Relaxed structures: In2SeS

Sheets with different numbers of (0001) layers were taken from layered In2SeS, stacked as in the bulk. Each sheet stands free in vacuum, and its atoms and in-plane lattice relaxed.

A sheet of In2SeS (P3m1), 4 layers, relaxed in PBE+D3(BJ) (VASP):
16
Lattice="3.9558 0 0 -1.9779 3.4258 0 0 0 42.8023" pbc="T T F"
Se 0 0 6.494
In 1.978 1.142 7.829
In 1.978 1.142 10.625
S 0 0 11.766
Se 1.978 1.142 14.689
In 0 2.284 16.017
In 0 2.284 18.81
S 1.978 1.142 19.95
Se 0 0 22.847
In 1.978 1.142 24.176
In 1.978 1.142 26.97
S 0 0 28.109
Se 1.978 1.142 31.036
In 0 2.284 32.364
In 0 2.284 35.16
S 1.978 1.142 36.307
